Relaxed structures: LiTaRuSi

In LiTaRuSi, every Si atom was replaced by Ge or Pb. Each began in the structure of LiTaRuSi, and the atoms and the lattice relaxed within its symmetry.

LiTaRuSi (F-43m), relaxed in MS2 (GPAW):
{"group": "F-43m", "cell": {"a": 5.997}, "sites": [["Li", "4a", 0, 0, 0], ["Ru", "4b", 0, 0, 0.5], ["Si", "4d", 0.25, 0.25, 0.75], ["Ta", "4c", 0.25, 0.25, 0.25]]}

LiTaRuGe (F-43m), relaxed in MS2 (GPAW):
{"group": "F-43m", "cell": {"a": 6.055}, "sites": [["Ge", "4d", 0.25, 0.25, 0.75], ["Li", "4a", 0, 0, 0], ["Ru", "4b", 0, 0, 0.5], ["Ta", "4c", 0.25, 0.25, 0.25]]}

LiTaRuPb (F-43m), relaxed in MS2 (GPAW):
{"group": "F-43m", "cell": {"a": 6.343}, "sites": [["Li", "4a", 0, 0, 0], ["Pb", "4d", 0.25, 0.25, 0.75], ["Ru", "4b", 0, 0, 0.5], ["Ta", "4c", 0.25, 0.25, 0.25]]}

LiTaRuGe (F-43m), held on the lattice of LiTaRuSi, relaxed in r2SCAN (VASP):
{"group": "F-43m", "cell": {"a": 6.014}, "sites": [["Ge", "4d", 0.25, 0.25, 0.75], ["Li", "4a", 0, 0, 0], ["Ru", "4b", 0, 0, 0.5], ["Ta", "4c", 0.25, 0.25, 0.25]]}

LiTaRuGe (F-43m), held on the lattice of LiTaRuSi, relaxed in PBEsol (Quantum ESPRESSO):
{"group": "F-43m", "cell": {"a": 5.983}, "sites": [["Ge", "4d", 0.25, 0.25, 0.75], ["Li", "4a", 0, 0, 0], ["Ru", "4b", 0, 0, 0.5], ["Ta", "4c", 0.25, 0.25, 0.25]]}

LiTaRuGe (F-43m), held on the lattice of LiTaRuSi, relaxed in MS2 (GPAW):
{"group": "F-43m", "cell": {"a": 5.997}, "sites": [["Ge", "4d", 0.25, 0.25, 0.75], ["Li", "4a", 0, 0, 0], ["Ru", "4b", 0, 0, 0.5], ["Ta", "4c", 0.25, 0.25, 0.25]]}
